Relaxed structures from a DFT study of interstitial Mo in HfS2 (P-3m1)

They can include metastable forms and reference structures, such as a clean host or a free molecule. Learned potentials proposed many of the starting structures, and made any amorphous part.

A periodic cell (Hf36MoS72), relaxed in r2SCAN+rVV10:
109
Lattice="10.8913 -6.2881 -5.8801 0 12.5762 -5.8801 10.8913 6.2881 5.8801" pbc="T T T"
Hf 10.89 6.289 -11.658
Mo 10.892 6.29 -8.819
S 10.892 4.161 -7.463
S 9.046 7.353 -7.462
S 12.738 7.354 -7.463
S 7.25 4.189 -7.375
S 14.533 4.189 -7.375
S 10.892 10.495 -7.373
S 9.07 1.02 -7.328
S 12.714 1.019 -7.328
S 5.415 7.35 -7.329
S 16.369 7.349 -7.328
S 7.238 10.505 -7.326
S 14.546 10.505 -7.328
S 10.892 -2.146 -7.24
S 3.587 10.508 -7.242
S 18.197 10.509 -7.242
Hf 10.892 6.291 -5.979
Hf 7.256 0.002 -5.878
Hf 10.892 0.002 -5.878
Hf 9.054 3.153 -5.938
Hf 12.73 3.153 -5.938
Hf 3.629 6.286 -5.879
Hf 7.252 6.269 -5.938
Hf 14.53 6.268 -5.937
Hf 5.446 9.435 -5.879
Hf 9.093 9.447 -5.937
Hf 12.692 9.448 -5.937
Hf 16.338 9.435 -5.879
Hf 9.054 -3.147 -5.819
Hf 12.73 -3.147 -5.818
Hf 1.8 9.421 -5.82
Hf 19.984 9.421 -5.82
Hf 3.641 12.6 -5.819
Hf 18.144 12.6 -5.819
S 7.265 2.124 -4.481
S 14.519 2.124 -4.481
S 10.892 2.15 -4.517
S 5.47 5.23 -4.482
S 9.084 5.25 -4.525
S 12.699 5.248 -4.524
S 16.314 5.23 -4.483
S 7.305 8.361 -4.516
S 10.892 8.377 -4.522
S 14.479 8.361 -4.516
S 9.098 11.512 -4.482
S 12.686 11.513 -4.482
S 9.07 -1.014 -4.428
S 12.714 -1.013 -4.428
S 3.655 8.365 -4.43
S 18.128 8.365 -4.43
S 5.478 11.518 -4.427
S 16.307 11.52 -4.427
S 10.892 -4.156 -4.295
S 1.846 11.517 -4.296
S 19.936 11.515 -4.294
S 5.455 7.319 -1.452
S 16.329 7.32 -1.452
S 7.281 10.483 -1.45
S 14.504 10.483 -1.45
S 19.975 1.045 -1.353
S 5.423 1.064 -1.394
S 9.065 1.066 -1.448
S 12.719 1.066 -1.449
S 16.361 1.062 -1.394
S 3.628 4.169 -1.395
S 7.252 4.189 -1.423
S 10.892 4.196 -1.435
S 14.532 4.189 -1.423
S 18.156 4.169 -1.396
S 9.078 7.336 -1.435
S 12.705 7.336 -1.435
S 10.892 10.492 -1.422
S 9.098 13.644 -1.395
S 12.687 13.644 -1.395
S 10.892 16.779 -1.355
S 1.807 1.043 -1.35
Hf 7.263 0.007 0.003
Hf 10.892 0.017 -0.04
Hf 14.521 0.006 0.003
Hf 9.077 3.15 0.002
Hf 12.706 3.15 0.002
Hf 5.46 3.157 0.045
Hf 16.325 3.155 0.044
Hf 3.637 6.29 0.002
Hf 7.263 6.29 0.002
Hf 10.892 6.29 0.001
Hf 14.52 6.291 0.002
Hf 5.46 9.425 -0.041
Hf 9.078 9.431 0.002
Hf 12.706 9.431 0.001
Hf 16.324 9.425 -0.041
Hf 7.264 12.575 0.001
Hf 10.892 12.564 0.044
S 10.892 2.089 1.425
S 9.079 5.245 1.438
S 12.705 5.245 1.438
S 7.253 8.392 1.427
S 10.892 8.384 1.438
S 14.531 8.392 1.427
S 3.642 2.103 1.498
S 7.28 2.098 1.455
S 14.504 2.098 1.454
S 18.143 2.103 1.499
S 5.455 5.261 1.456
S 16.329 5.261 1.455
S 9.066 11.515 1.453
S 12.718 11.515 1.452
S 10.892 14.662 1.496

A periodic cell (Hf36MoS72, charge +6), relaxed in r2SCAN+rVV10:
109
Lattice="10.8913 -6.2881 -5.8801 0 12.5762 -5.8801 10.8913 6.2881 5.8801" pbc="T T T"
S 14.501 10.616 -7.416
S 9.093 1.068 -7.296
S 12.652 1.087 -7.348
S 7.278 4.189 -7.31
S 10.885 4.182 -7.301
S 5.451 7.334 -7.323
S 9.079 7.313 -7.333
S 12.718 7.334 -7.318
S 16.351 7.327 -7.325
S 3.649 10.493 -7.303
S 7.25 10.485 -7.334
S 10.906 10.471 -7.343
S 18.16 10.494 -7.349
S 10.954 -2.065 -7.233
S 14.537 4.124 -7.227
Hf 9.09 -3.139 -5.867
Hf 7.267 0.039 -5.883
Hf 5.444 3.171 -5.879
Hf 12.621 3.209 -5.863
Hf 3.648 6.287 -5.875
Hf 7.244 6.288 -5.877
Hf 10.865 6.286 -5.879
Hf 14.531 6.289 -5.873
Hf 1.843 9.406 -5.883
Hf 5.45 9.404 -5.872
Hf 9.033 9.403 -5.933
Hf 12.614 9.364 -5.872
Hf 16.445 9.366 -5.888
Hf 7.27 12.535 -5.867
Hf 18.291 12.518 -5.855
Hf 0.045 12.561 -5.891
Hf 10.811 0.04 -5.847
Hf 9.036 3.172 -5.82
Hf 3.64 12.509 -5.806
Hf 14.443 12.586 -5.601
S 18.187 8.405 -4.468
S 14.538 8.455 -4.519
S 9.096 11.508 -4.46
S 16.366 11.52 -4.499
S 19.995 11.496 -4.457
S 10.903 -4.202 -4.429
S 9.077 -1.046 -4.424
S 12.824 -0.972 -4.386
S 14.507 1.953 -4.354
S 7.249 2.094 -4.421
S 10.901 2.101 -4.405
S 5.452 5.243 -4.429
S 12.716 5.247 -4.43
S 16.352 5.247 -4.426
S 9.08 5.263 -4.422
S 3.64 8.381 -4.434
S 7.282 8.385 -4.44
S 10.879 8.39 -4.447
S 1.808 11.512 -4.419
S 5.473 11.509 -4.414
S 12.658 11.492 -4.408
Mo 14.717 -0.034 -2.939
S 16.242 1.021 -1.554
S 12.819 0.985 -1.48
S 14.555 4.183 -1.458
S 12.701 7.352 -1.451
S 16.362 7.353 -1.453
S 9.093 13.589 -1.463
S 10.935 16.779 -1.467
S 5.441 1.01 -1.438
S 9.076 1.043 -1.449
S 1.856 1.051 -1.411
S 19.98 1.052 -1.437
S 3.648 4.158 -1.426
S 7.222 4.226 -1.375
S 10.903 4.205 -1.446
S 18.161 4.191 -1.427
S 5.48 7.345 -1.39
S 9.111 7.372 -1.422
S 7.29 10.455 -1.4
S 10.889 10.466 -1.415
S 14.53 10.486 -1.44
S 12.722 13.618 -1.441
Hf 3.554 6.307 -0.277
Hf 5.468 2.998 -0.05
Hf 14.53 6.352 -0.057
Hf 9.154 15.682 -0.091
Hf 10.82 -0.034 -0.03
Hf 1.823 3.057 0.031
Hf 9.093 3.14 -0.009
Hf 12.709 3.229 -0.025
Hf 16.358 3.285 0.044
Hf 7.406 6.348 -0.036
Hf 10.941 6.303 0.022
Hf 5.544 9.487 0.029
Hf 12.738 9.456 0.013
Hf 7.299 12.571 0.002
Hf 10.933 12.575 0.005
Hf 9.153 9.471 0.097
S 7.267 2.101 1.43
S 10.949 2.068 1.365
S 14.539 2.139 1.446
S 18.112 2.058 1.375
S 9.084 5.238 1.438
S 12.744 5.237 1.424
S 16.334 5.273 1.444
S 14.539 8.371 1.437
S 10.885 14.685 1.424
S 3.669 2.109 1.465
S 7.273 8.359 1.474
S 10.935 8.375 1.475
S 12.723 11.533 1.451
S 9.091 11.562 1.473
S 5.37 5.269 1.565

A periodic cell (Hf36MoS72, charge +3, atomic moments summing to 2.6 μB), relaxed in r2SCAN+rVV10:
109
Lattice="10.8913 -6.2881 -5.8801 0 12.5762 -5.8801 10.8913 6.2881 5.8801" pbc="T T T"
Mo 10.891 6.288 -8.82
S 10.892 -2.136 -7.269
S 9.073 1.049 -7.314
S 12.709 1.048 -7.315
S 7.268 4.196 -7.336
S 14.513 4.197 -7.336
S 10.891 4.278 -7.315
S 5.445 7.335 -7.316
S 9.149 7.294 -7.318
S 12.633 7.294 -7.319
S 16.337 7.335 -7.316
S 3.596 10.502 -7.27
S 7.262 10.483 -7.315
S 10.891 10.47 -7.336
S 14.52 10.483 -7.315
S 18.186 10.501 -7.27
Hf 10.891 0 -5.881
Hf 9.015 3.111 -5.876
Hf 12.766 3.111 -5.875
Hf 7.202 6.252 -5.877
Hf 14.579 6.254 -5.876
Hf 5.445 9.432 -5.881
Hf 16.337 9.432 -5.881
Hf 9.077 9.5 -5.876
Hf 12.705 9.499 -5.876
Hf 10.891 6.287 -5.607
S 7.242 2.104 -4.455
S 10.89 2.135 -4.492
S 14.54 2.103 -4.456
S 5.442 5.221 -4.456
S 16.339 5.221 -4.457
S 7.294 8.363 -4.491
S 14.488 8.364 -4.491
S 9.091 11.539 -4.456
S 12.69 11.538 -4.456
S 10.891 -4.277 -4.444
S 9.073 -1.048 -4.446
S 12.709 -1.048 -4.446
S 9.028 5.214 -4.402
S 12.754 5.213 -4.402
S 3.629 8.382 -4.446
S 10.891 8.437 -4.401
S 18.153 8.382 -4.446
S 5.446 11.529 -4.445
S 16.336 11.529 -4.445
S 1.742 11.571 -4.442
S 20.04 11.57 -4.441
S 1.862 1.074 -1.478
S 9.064 1.059 -1.451
S 12.718 1.059 -1.451
S 19.919 1.075 -1.478
S 5.449 7.32 -1.451
S 16.333 7.321 -1.451
S 7.276 10.485 -1.451
S 14.506 10.485 -1.451
S 10.891 16.716 -1.479
S 5.448 1.067 -1.424
S 16.335 1.067 -1.423
S 3.648 4.185 -1.425
S 7.252 4.187 -1.427
S 10.891 4.195 -1.438
S 14.53 4.187 -1.426
S 18.134 4.185 -1.424
S 9.078 7.335 -1.439
S 12.704 7.335 -1.439
S 10.891 10.491 -1.426
S 9.091 13.615 -1.424
S 12.691 13.614 -1.425
Hf 3.688 0.036 -0.003
Hf 7.27 0.016 0
Hf 10.891 0.038 -0.044
Hf 14.512 0.016 0.001
Hf 18.095 0.035 -0.003
Hf 1.875 3.177 -0.004
Hf 5.478 3.162 0.044
Hf 9.084 3.159 0
Hf 12.698 3.158 0
Hf 16.305 3.163 0.044
Hf 19.908 3.177 -0.004
Hf 3.649 6.288 0
Hf 7.277 6.288 0
Hf 10.891 6.288 -0.001
Hf 14.505 6.288 0
Hf 18.133 6.288 0
Hf 5.478 9.413 -0.044
Hf 9.084 9.418 -0.001
Hf 12.698 9.418 -0.001
Hf 16.304 9.414 -0.044
Hf 10.891 12.539 0.043
Hf 7.27 12.56 -0.001
Hf 14.512 12.56 -0.001
Hf 9.077 15.654 -0.004
Hf 12.705 15.653 -0.004
S 10.891 2.086 1.426
S 9.078 5.241 1.438
S 12.704 5.241 1.438
S 7.252 8.389 1.426
S 10.891 8.381 1.438
S 14.53 8.389 1.426
S 3.623 2.092 1.456
S 7.276 2.091 1.451
S 14.506 2.091 1.451
S 18.16 2.091 1.456
S 5.449 5.255 1.45
S 16.333 5.256 1.451
S 9.064 11.518 1.45
S 12.718 11.517 1.451
S 10.891 14.682 1.456
Hf 10.891 6.289 5.608

A periodic cell (Hf36MoS72, charge +6), relaxed in r2SCAN+rVV10:
109
Lattice="10.8913 -6.2881 -5.8801 0 12.5762 -5.8801 10.8913 6.2881 5.8801" pbc="T T T"
Mo 10.847 6.324 -8.829
S 7.269 4.208 -7.354
S 14.517 4.203 -7.354
S 10.902 4.322 -7.411
S 9.173 7.29 -7.423
S 12.606 7.278 -7.407
S 10.886 10.477 -7.36
S 9.072 1.046 -7.332
S 12.71 1.051 -7.332
S 5.44 7.346 -7.329
S 16.342 7.339 -7.331
S 7.258 10.495 -7.327
S 14.528 10.498 -7.326
S 10.888 -2.149 -7.247
S 3.574 10.517 -7.248
S 18.207 10.523 -7.247
Hf 10.894 0.012 -5.885
Hf 8.995 3.09 -5.901
Hf 12.793 3.091 -5.895
Hf 7.157 6.25 -5.884
Hf 14.614 6.251 -5.894
Hf 5.442 9.443 -5.884
Hf 16.34 9.433 -5.886
Hf 12.714 9.547 -5.898
Hf 9.066 9.562 -5.881
Hf 10.918 6.282 -5.621
S 7.245 2.124 -4.47
S 14.542 2.118 -4.466
S 10.892 2.166 -4.52
S 5.44 5.224 -4.469
S 9.044 5.23 -4.469
S 16.336 5.228 -4.467
S 7.314 8.364 -4.522
S 10.889 8.427 -4.469
S 14.467 8.363 -4.524
S 12.682 11.543 -4.468
S 9.095 11.552 -4.462
S 9.075 -1.031 -4.437
S 12.708 -1.034 -4.439
S 12.75 5.221 -4.441
S 3.634 8.383 -4.441
S 18.154 8.384 -4.441
S 5.457 11.538 -4.439
S 16.329 11.534 -4.441
S 1.707 11.593 -4.371
S 20.074 11.584 -4.351
S 10.904 -4.3 -4.344
S 9.062 1.073 -1.47
S 12.721 1.075 -1.465
S 10.892 4.201 -1.451
S 5.449 7.322 -1.464
S 16.332 7.317 -1.466
S 7.283 10.493 -1.468
S 14.498 10.493 -1.469
S 1.853 1.082 -1.436
S 5.441 1.077 -1.421
S 16.339 1.081 -1.415
S 19.94 1.076 -1.41
S 3.654 4.191 -1.428
S 7.25 4.194 -1.435
S 14.541 4.189 -1.426
S 18.131 4.187 -1.417
S 9.081 7.341 -1.448
S 12.708 7.341 -1.447
S 10.89 10.504 -1.435
S 9.095 13.617 -1.432
S 12.685 13.625 -1.429
S 10.89 16.734 -1.438
Hf 10.891 0.068 -0.079
Hf 5.498 9.412 -0.072
Hf 16.283 9.408 -0.078
Hf 3.722 0.047 0.011
Hf 7.275 0.041 -0.007
Hf 14.501 0.038 0.002
Hf 18.053 0.055 0.004
Hf 1.91 3.223 -0.007
Hf 9.09 3.174 -0.008
Hf 12.691 3.177 -0.003
Hf 19.876 3.22 0.004
Hf 3.662 6.3 -0.003
Hf 7.285 6.298 -0.005
Hf 10.893 6.292 -0.005
Hf 14.498 6.295 -0.001
Hf 18.121 6.302 0
Hf 9.087 9.42 -0.006
Hf 12.692 9.42 -0.007
Hf 7.276 12.552 -0.008
Hf 14.499 12.559 -0.013
Hf 9.066 15.608 -0.008
Hf 12.714 15.619 0.007
Hf 5.502 3.183 0.061
Hf 16.282 3.184 0.079
Hf 10.893 12.525 0.059
S 10.889 2.084 1.421
S 9.078 5.248 1.438
S 12.706 5.251 1.443
S 7.25 8.4 1.424
S 10.891 8.386 1.435
S 14.535 8.402 1.422
S 3.623 2.105 1.46
S 7.286 2.1 1.455
S 14.493 2.102 1.462
S 18.164 2.099 1.471
S 5.451 5.272 1.454
S 16.334 5.275 1.463
S 9.064 11.522 1.453
S 12.722 11.523 1.453
S 10.885 14.687 1.467
Hf 10.915 6.282 5.61

A periodic cell (Hf18MoS36, charge +6), relaxed in r2SCAN+rVV10:
55
Lattice="10.8913 0 0 5.4457 9.4321 0 0 0 11.7602" pbc="T T T"
Hf 10.899 6.292 0.047
Hf 14.496 6.295 0.045
Hf 12.701 9.406 0.019
S 7.268 2.115 1.417
S 5.472 5.227 1.427
S 9.031 5.208 1.417
S 12.695 5.157 1.412
S 10.817 8.424 1.402
S 14.584 8.43 1.399
S 10.878 2.05 1.518
S 3.615 2.086 1.519
S 7.234 8.398 1.488
Mo 1.807 1.042 2.299
S 12.719 7.339 4.396
S 9.145 1.046 4.476
S 1.836 1.052 4.47
S 5.396 1.051 4.473
S 3.602 4.145 4.478
S 7.268 4.194 4.471
S 10.942 4.162 4.487
S 5.463 7.399 4.473
S 9.085 7.395 4.481
Hf 7.262 0.013 5.799
Hf 3.647 6.282 5.808
Hf 10.898 6.291 5.818
Hf 5.469 3.159 5.93
Hf 9.071 3.159 5.918
Hf 7.268 6.285 5.903
Hf 12.72 3.32 6.087
Hf 9.239 9.358 6.08
Hf 16.191 9.351 6.088
S 7.273 2.063 7.323
S 10.925 2.087 7.346
S 5.429 5.265 7.324
S 9.108 5.263 7.324
S 7.271 8.424 7.335
S 3.617 2.087 7.355
S 12.722 5.347 7.386
S 10.998 8.345 7.38
S 14.436 8.334 7.376
S 7.243 4.19 10.225
S 1.805 1.047 10.31
S 5.466 1.091 10.275
S 9.03 1.088 10.261
S 3.676 4.192 10.293
S 10.837 4.194 10.285
S 5.456 7.269 10.272
S 9.05 7.284 10.278
S 12.697 7.323 10.358
Hf 12.705 3.257 11.52
Hf 9.174 9.372 11.514
Hf 16.218 9.363 11.491
Hf 5.53 3.191 11.703
Hf 8.982 3.194 11.684
Hf 7.256 6.194 11.7

A periodic cell (Hf18MoS36, charge +4, net moment 2 μB), relaxed in HSE06:
55
Lattice="10.8913 0 0 5.4457 9.4321 0 0 0 11.7602" pbc="T T T"
Hf 7.212 0.046 0.013
Hf 3.689 0.051 0.016
Hf 1.873 3.194 0.023
Hf 9.017 3.187 0.023
Hf 3.628 6.249 0.025
Hf 7.256 6.244 0.023
Hf 10.889 6.304 0.034
Hf 5.444 3.16 0.155
S 10.887 1.98 1.459
S 3.599 2.092 1.509
S 7.292 2.089 1.505
S 5.444 5.295 1.508
S 9.065 5.25 1.467
S 12.711 5.255 1.47
S 10.894 8.409 1.464
S 7.143 8.467 1.45
S 14.633 8.468 1.458
Mo 10.893 0.02 2.933
S 1.708 1.004 4.408
S 9.197 1.006 4.414
S 5.449 1.063 4.402
S 3.628 4.218 4.397
S 7.278 4.22 4.399
S 10.898 4.177 4.358
S 9.049 7.384 4.362
S 12.742 7.38 4.356
S 5.454 7.493 4.408
Hf 10.898 6.311 5.711
Hf 5.452 3.168 5.833
Hf 9.088 3.227 5.843
Hf 12.71 3.223 5.842
Hf 7.324 6.283 5.843
Hf 14.467 6.28 5.844
Hf 12.653 9.42 5.849
Hf 9.131 9.429 5.853
Hf 10.892 0.027 6.203
S 3.599 2.105 7.231
S 7.303 2.095 7.226
S 5.447 5.309 7.221
S 12.672 5.285 7.248
S 10.902 2.199 7.343
S 9.121 5.284 7.252
S 7.333 8.371 7.339
S 10.898 8.36 7.255
S 14.461 8.367 7.335
S 1.881 1.106 10.293
S 9.007 1.102 10.284
S 5.439 7.273 10.287
S 5.444 1.112 10.371
S 3.669 4.187 10.378
S 7.22 4.187 10.374
S 10.892 4.163 10.406
S 9.039 7.377 10.399
S 12.74 7.369 10.396
Hf 10.893 0.016 11.423

A periodic cell (Hf18MoS36, charge +3, net moment 3 μB), relaxed in HSE06:
55
Lattice="10.8913 0 0 5.4457 9.4321 0 0 0 11.7602" pbc="T T T"
Hf 3.68 0.044 0.005
Hf 7.228 0.044 0.006
Hf 1.865 3.189 0.007
Hf 9.032 3.185 0.011
Hf 3.639 6.264 0.016
Hf 7.257 6.259 0.013
Hf 10.893 6.304 0.046
Hf 5.448 3.165 0.129
S 10.894 2.014 1.434
S 7.175 8.456 1.433
S 14.611 8.454 1.439
S 3.605 2.098 1.487
S 7.295 2.095 1.489
S 5.45 5.293 1.494
S 9.062 5.251 1.459
S 12.722 5.254 1.461
S 10.896 8.414 1.458
Mo 10.893 0.02 2.933
S 1.73 1.018 4.428
S 9.165 1.017 4.432
S 5.447 1.059 4.408
S 3.618 4.219 4.405
S 7.279 4.219 4.408
S 10.892 4.179 4.371
S 9.046 7.377 4.378
S 12.736 7.374 4.378
S 5.447 7.459 4.433
Hf 10.893 6.307 5.737
Hf 5.447 3.169 5.82
Hf 9.086 3.213 5.853
Hf 12.701 3.208 5.851
Hf 7.308 6.286 5.855
Hf 14.477 6.283 5.86
Hf 9.114 9.43 5.86
Hf 12.662 9.427 5.861
Hf 10.881 0.018 6.166
S 3.606 2.11 7.237
S 7.287 2.104 7.236
S 5.445 5.291 7.236
S 10.897 2.188 7.35
S 9.112 5.278 7.264
S 12.67 5.279 7.26
S 7.323 8.372 7.346
S 10.892 8.362 7.262
S 14.459 8.367 7.353
S 1.882 1.105 10.275
S 9.017 1.101 10.278
S 5.445 7.285 10.278
S 5.449 1.11 10.364
S 3.671 4.194 10.366
S 7.229 4.194 10.362
S 10.895 4.181 10.391
S 9.054 7.368 10.389
S 12.734 7.364 10.39
Hf 10.903 0.023 11.461

A periodic cell (Hf18MoS36, charge +2, net moment 2 μB), relaxed in HSE06:
55
Lattice="10.8913 0 0 5.4457 9.4321 0 0 0 11.7602" pbc="T T T"
Hf 3.647 0.022 0.009
Hf 7.233 0.018 0.012
Hf 1.849 3.14 0.007
Hf 9.029 3.142 0.008
Hf 7.239 6.247 0.012
Hf 3.636 6.251 0.019
Hf 5.438 3.137 0.11
Hf 10.887 6.278 0.059
S 9.048 5.221 1.45
S 3.608 2.079 1.489
S 7.276 2.075 1.487
S 10.889 2.051 1.491
S 12.714 5.221 1.455
S 5.44 5.255 1.49
S 7.225 8.402 1.494
S 10.881 8.39 1.453
S 14.544 8.396 1.495
Mo 16.325 9.423 2.933
S 1.767 1.019 4.372
S 5.431 1.023 4.412
S 9.089 1.012 4.374
S 3.6 4.194 4.412
S 7.262 4.195 4.414
S 10.872 4.159 4.378
S 9.036 7.34 4.381
S 12.704 7.336 4.378
S 5.423 7.362 4.373
Hf 5.427 3.134 5.807
Hf 12.677 3.164 5.848
Hf 10.874 6.278 5.756
Hf 9.07 3.168 5.854
Hf 7.281 6.272 5.857
Hf 14.464 6.276 5.859
Hf 9.08 9.397 5.854
Hf 12.664 9.393 5.857
Hf 16.314 9.417 5.952
S 3.592 2.078 7.235
S 7.265 2.07 7.235
S 5.424 5.257 7.232
S 10.876 2.107 7.298
S 9.086 5.245 7.264
S 12.658 5.245 7.258
S 10.873 8.34 7.259
S 7.265 8.365 7.303
S 14.486 8.366 7.313
S 1.825 1.05 10.314
S 9.05 1.048 10.324
S 5.434 7.305 10.324
S 5.439 1.075 10.368
S 3.655 4.171 10.368
S 7.224 4.17 10.362
S 10.887 4.155 10.394
S 9.046 7.343 10.393
S 12.722 7.337 10.392
Hf 5.445 9.425 11.674

A periodic cell (Hf18MoS36, charge +1, net moment 1 μB), relaxed in HSE06:
55
Lattice="10.8913 0 0 5.4457 9.4321 0 0 0 11.7602" pbc="T T T"
Hf 3.64 0.019 0.027
Hf 7.237 0.018 0.027
Hf 1.836 3.134 0.021
Hf 9.038 3.136 0.036
Hf 7.243 6.244 0.029
Hf 3.637 6.252 0.031
Hf 5.432 3.13 0.101
Hf 10.89 6.28 0.06
S 3.611 2.077 1.494
S 7.273 2.071 1.498
S 10.913 2.062 1.524
S 5.441 5.248 1.497
S 9.056 5.219 1.468
S 12.707 5.22 1.463
S 7.24 8.405 1.518
S 10.885 8.381 1.463
S 14.535 8.385 1.509
Mo 16.324 9.423 2.933
S 9.073 1.009 4.35
S 5.399 7.351 4.341
S 1.777 1.03 4.357
S 5.426 1.032 4.404
S 3.606 4.194 4.404
S 7.256 4.197 4.398
S 10.87 4.166 4.369
S 9.04 7.342 4.367
S 12.701 7.338 4.372
Hf 5.423 3.133 5.806
Hf 9.067 3.171 5.838
Hf 12.675 3.162 5.835
Hf 7.274 6.28 5.83
Hf 10.88 6.285 5.764
Hf 14.476 6.281 5.845
Hf 9.073 9.395 5.839
Hf 12.671 9.396 5.839
Hf 16.312 9.407 5.909
S 3.59 2.075 7.231
S 7.263 2.072 7.224
S 5.427 5.255 7.226
S 10.871 2.099 7.273
S 9.07 5.243 7.255
S 12.66 5.243 7.253
S 10.871 8.344 7.255
S 7.259 8.365 7.284
S 14.479 8.367 7.293
S 1.833 1.048 10.333
S 9.053 1.049 10.346
S 5.44 1.071 10.371
S 3.653 4.172 10.372
S 7.242 4.173 10.371
S 10.886 4.159 10.4
S 5.439 7.313 10.352
S 9.05 7.342 10.403
S 12.722 7.338 10.394
Hf 0.002 0.005 11.717

A periodic cell (Hf18MoS36), relaxed in HSE06:
55
Lattice="10.8913 0 0 5.4457 9.4321 0 0 0 11.7602" pbc="T T T"
Hf 0.013 0.01 0.114
Hf 3.634 0.02 0.068
Hf 7.268 0.023 0.067
Hf 1.835 3.134 0.065
Hf 5.452 3.149 0.099
Hf 9.072 3.14 0.064
Hf 3.655 6.279 0.071
Hf 7.255 6.282 0.068
Hf 10.906 6.295 0.079
S 3.629 2.093 1.512
S 7.275 2.091 1.514
S 5.452 5.249 1.519
S 9.079 5.239 1.481
S 12.712 5.24 1.488
S 10.897 8.383 1.49
S 10.893 2.126 1.585
S 7.285 8.37 1.584
S 14.511 8.372 1.585
Mo 0.002 0.002 2.938
S 1.834 1.065 4.287
S 9.055 1.065 4.292
S 5.447 7.311 4.292
S 5.441 1.055 4.381
S 3.629 4.191 4.383
S 7.262 4.196 4.392
S 10.889 4.19 4.355
S 9.066 7.344 4.359
S 12.713 7.343 4.362
Hf 5.435 3.141 5.794
Hf 9.086 3.155 5.806
Hf 12.686 3.156 5.802
Hf 7.27 6.294 5.81
Hf 10.887 6.288 5.776
Hf 14.506 6.295 5.808
Hf 9.075 9.412 5.805
Hf 12.7 9.418 5.805
Hf 16.334 9.431 5.759
S 3.603 2.086 7.217
S 7.281 2.087 7.217
S 10.89 2.091 7.223
S 9.091 5.249 7.231
S 12.69 5.245 7.229
S 5.443 5.265 7.22
S 7.255 8.39 7.225
S 10.888 8.374 7.228
S 14.523 8.389 7.218
S 1.819 1.047 10.405
S 9.089 1.045 10.408
S 5.451 1.062 10.408
S 3.648 4.189 10.405
S 7.25 4.186 10.404
S 10.9 4.169 10.415
S 5.451 7.349 10.413
S 12.738 7.349 10.416
S 9.06 7.351 10.418

A periodic cell (Hf18MoS36, charge +6), relaxed in HSE06:
55
Lattice="10.8913 0 0 5.4457 9.4321 0 0 0 11.7602" pbc="T T T"
Hf 9.098 3.122 0.042
Hf 0.107 0.029 0.065
Hf 7.225 0.015 0.058
Hf 1.836 3.076 0.081
Hf 10.877 6.292 0.078
Hf 9.105 9.421 0.23
S 7.256 2.093 1.471
S 10.914 2.081 1.507
S 3.697 2.155 1.534
S 9.068 5.235 1.477
S 12.857 5.325 1.522
S 14.505 8.191 1.542
S 7.253 8.302 1.536
S 5.37 5.244 1.601
S 10.957 8.347 1.56
Mo 3.885 6.23 2.945
S 10.948 4.214 4.342
S 3.588 4.366 4.33
S 5.332 7.33 4.304
S 9.117 0.997 4.357
S 1.801 1.059 4.427
S 5.447 1.072 4.396
S 7.227 4.251 4.37
S 9.043 7.348 4.406
S 12.843 7.266 4.388
Hf 9.085 3.151 5.667
Hf 7.262 0.054 5.806
Hf 10.846 6.284 5.804
Hf 3.636 0.019 5.861
Hf 10.897 0.11 5.915
Hf 5.544 3.1 5.864
Hf 12.629 3.108 5.88
Hf 7.378 6.25 5.917
Hf 14.43 6.313 6.193
S 7.317 2.119 7.241
S 3.641 2.181 7.23
S 10.944 8.366 7.222
S 10.832 2.158 7.287
S 5.476 5.241 7.269
S 9.115 5.187 7.262
S 7.225 8.371 7.258
S 14.525 8.467 7.337
S 12.623 5.211 7.354
S 3.646 4.118 10.331
S 12.637 7.368 10.291
S 1.887 1.011 10.431
S 5.419 0.959 10.371
S 9.111 0.956 10.442
S 7.251 4.2 10.385
S 10.968 4.202 10.435
S 5.5 7.34 10.374
S 9.142 7.399 10.377
Hf 14.457 6.291 11.46
Hf 5.476 3.006 11.708
Hf 7.415 6.331 11.706

A periodic cell (Hf18MoS36, charge +5, net moment 1 μB), relaxed in HSE06:
55
Lattice="10.8913 0 0 5.4457 9.4321 0 0 0 11.7602" pbc="T T T"
Hf 7.207 0.046 0.023
Hf 3.696 0.053 0.027
Hf 1.892 3.201 0.011
Hf 9.003 3.193 0.011
Hf 3.633 6.244 0.038
Hf 7.26 6.239 0.036
Hf 10.887 6.299 0.03
Hf 5.447 3.159 0.193
S 10.89 1.943 1.525
S 3.586 2.094 1.523
S 7.309 2.089 1.517
S 9.069 5.238 1.469
S 12.711 5.244 1.468
S 5.445 5.3 1.525
S 10.897 8.404 1.469
S 7.15 8.461 1.488
S 14.63 8.466 1.496
Mo 10.893 0.02 2.933
S 10.896 4.172 4.341
S 9.032 7.383 4.349
S 12.755 7.378 4.343
S 5.451 7.529 4.341
S 1.711 1.006 4.37
S 9.191 1.012 4.377
S 5.445 1.069 4.397
S 3.63 4.229 4.398
S 7.272 4.233 4.397
Hf 10.894 6.313 5.673
Hf 5.453 3.173 5.836
Hf 9.082 3.233 5.829
Hf 12.708 3.228 5.828
Hf 9.135 9.427 5.843
Hf 12.645 9.419 5.839
Hf 7.338 6.279 5.854
Hf 14.449 6.272 5.855
Hf 10.889 0.052 6.181
S 3.59 2.1 7.218
S 7.309 2.091 7.216
S 5.446 5.326 7.214
S 9.129 5.29 7.242
S 12.658 5.292 7.239
S 10.896 8.354 7.236
S 10.898 2.209 7.33
S 7.315 8.384 7.313
S 14.473 8.379 7.311
S 1.867 1.094 10.316
S 9.026 1.089 10.312
S 5.443 7.263 10.297
S 5.445 1.118 10.391
S 10.894 4.146 10.413
S 3.683 4.18 10.387
S 7.212 4.182 10.384
S 9.032 7.381 10.409
S 12.75 7.373 10.409
Hf 5.452 9.42 11.445
